Relaxed structures: CoNiV2Sb4

The Co and Ni atoms of CoNiV2Sb4 were arranged in different patterns on the sites that they share. All patterns used one cell of 24 atoms with 6 of these sites, and the atoms and the lattice relaxed.

CoNiV2Sb4 (P-31m), relaxed in PBEsol (VASP):
{"group": "P-31m", "cell": {"a": 6.445, "c": 11.86}, "sites": [["Co", "1b", 0, 0, 0.5], ["Co", "2c", "1/3", "2/3", 0], ["Ni", "1a", 0, 0, 0], ["Ni", "2d", "1/3", "2/3", 0.5], ["Sb", "6k", 0, 0.33, 0.3877], ["Sb", "6k", 0, 0.3367, 0.1109], ["V", "2e", 0, 0, 0.2474], ["V", "4h", "1/3", "2/3", 0.2509]]}

CoNiV2Sb4 (P312), spin-polarized, relaxed in PBEsol (VASP) (doubtful: it relaxed to a cell whose proportions differ from the given one's by over 8%):
{"group": "P312", "cell": {"a": 6.468, "c": 11.804}, "sites": [["Co", "1a", 0, 0, 0], ["Co", "1b", 0, 0, 0.5], ["Co", "1c", "1/3", "2/3", 0], ["Ni", "1d", "1/3", "2/3", 0.5], ["Ni", "1e", "2/3", "1/3", 0], ["Ni", "1f", "2/3", "1/3", 0.5], ["Sb", "6l", 0, 0.3315, 0.3882], ["Sb", "6l", 0.0034, 0.3348, 0.1105], ["V", "2g", 0, 0, 0.249], ["V", "2h", "1/3", "2/3", 0.2509], ["V", "2i", "2/3", "1/3", 0.2492]]}
